Relaxed structures: SnGe3S4

Superlattices of SnGe3S4 and SnGe3Se4 were built with (001) interfaces. Each has n planes of S and then n of Se, and n was varied. Indices refer to the conventional cell of the ordered crystal (Pm). Each stands free: its atoms and lattice relaxed, so the two kinds of layer share one in-plane lattice. The two pure crystals are given unstrained, in the same structure.

SnGe3Se2S2 (Pm), 1 + 1 superlattice, relaxed in PBEsol (VASP):
{"group": "Pm", "cell": {"a": 4.058, "b": 7.819, "c": 5.598, "beta": 91.92}, "sites": [["Ge", "1a", 0.4849, 0, 0.4804], ["Ge", "2c", 0.0317, 0.2465, 0.0057], ["S", "1a", 0.4376, 0, 0.0319], ["S", "1b", 0.4261, 0.5, 0.0172], ["Se", "2c", 0.9679, 0.2368, 0.5198], ["Sn", "1b", 0.4841, 0.5, 0.5034]]}

SnGe3Se2S2 (Pm), 2 + 2 superlattice, relaxed in PBEsol (VASP):
{"group": "Pm", "cell": {"a": 3.992, "b": 7.84, "c": 11.25, "beta": 91.52}, "sites": [["Ge", "1a", 0.4894, 0, 0.7544], ["Ge", "1a", 0.5107, 0, 0.2506], ["Ge", "2c", 0.005, 0.2467, 0.5127], ["Ge", "2c", 0.9758, 0.2442, 0.9976], ["S", "1a", 0.5511, 0, 0.9817], ["S", "1b", 0.5694, 0.5, 0.9918], ["S", "2c", 0.0411, 0.237, 0.7363], ["Se", "1a", 0.5473, 0, 0.4883], ["Se", "1b", 0.5557, 0.5, 0.4941], ["Se", "2c", 0.0252, 0.2366, 0.2326], ["Sn", "1b", 0.5051, 0.5, 0.7531], ["Sn", "1b", 0.5132, 0.5, 0.2435]]}
